Triclinic MoW3Rh8 from first principles

MoW3Rh8 was built from MoRh2 (Cmcm) by replacing 75% of the Mo by W in an ordered pattern, then rearranging the W and Mo atoms into a pattern of space group P-1.

We optimised the atoms and lattice with plane-wave r2SCAN in our DFT code, keeping the symmetry. We then ran the hybrid HSE06 (our DFT code) on the result. For comparison we relaxed it with PBEsol (our DFT code).

Computing times, on virtual CPUs of a shared AMD EPYC server
Method | k-points | One run
r2SCAN (our DFT code) | 6×4×4 | 1.8 min on 4 CPUs
r2SCAN (VASP) | 6×4×4 | not given
PBEsol (our DFT code) | 6×4×4 | 3.2 min on 4 CPUs
HSE06 (our DFT code) | 6×4×4 | 2.5 min on 16 CPUs
One run is the wall time to compute the 24-atom cell from scratch, at fixed geometry with those k-points, plus any analysis of its bands, orbitals and charges, which differs between methods.

HSE06 tends to make a metal's bands too wide and its moments too large, so a GGA is often nearer to measurement. The density of states is a broadened average over interpolated bands, and can be 20% or more from the value at the Fermi level itself. The k-mesh alone can make changes of about 3% in the density of states, so its trend here is hardly resolved.

data_MoW3Rh8
_symmetry_space_group_name_H-M 'P-1'
_symmetry_Int_Tables_number 2
_cell_length_a 5.505
_cell_length_b 8.45
_cell_length_c 8.45
_cell_angle_alpha 62.34
_cell_angle_beta 80.61
_cell_angle_gamma 80.61
loop_
_atom_site_label
_atom_site_fract_x
_atom_site_fract_y
_atom_site_fract_z
W1 0.0557 0.5133 0.7634
W2 0.5559 0.013 0.2629
W3 0.0558 0.0131 0.263
Mo1 0.444 0.4872 0.2372
Rh1 0.2775 0.3193 0.0695
Rh2 0.2221 0.1805 0.4308
Rh3 0.7782 0.3192 0.0695
Rh4 0.7222 0.1805 0.4307
Rh5 0.3879 0.3494 0.5994
Rh6 0.1123 0.1506 0.9003
Rh7 0.3877 0.8496 0.0996
Rh8 0.1123 0.6505 0.4009

At 0 K, PBEsol finds no imaginary vibration at the zone centre.

Property | r2SCAN | HSE06 | PBEsol
Formation energy (eV/atom) | −0.250 | n/a | −0.271
Volume per atom (Å³) | 14.24 | n/a | 14.05
Bulk modulus (GPa) | n/a | n/a | 315
Density of states within 0.4 eV of E_F (states/eV per atom) | 0.71 | 0.53 | 0.74

It has no band gap in r2SCAN, and the states at the Fermi level are mainly Rh d. It has none in HSE06 either.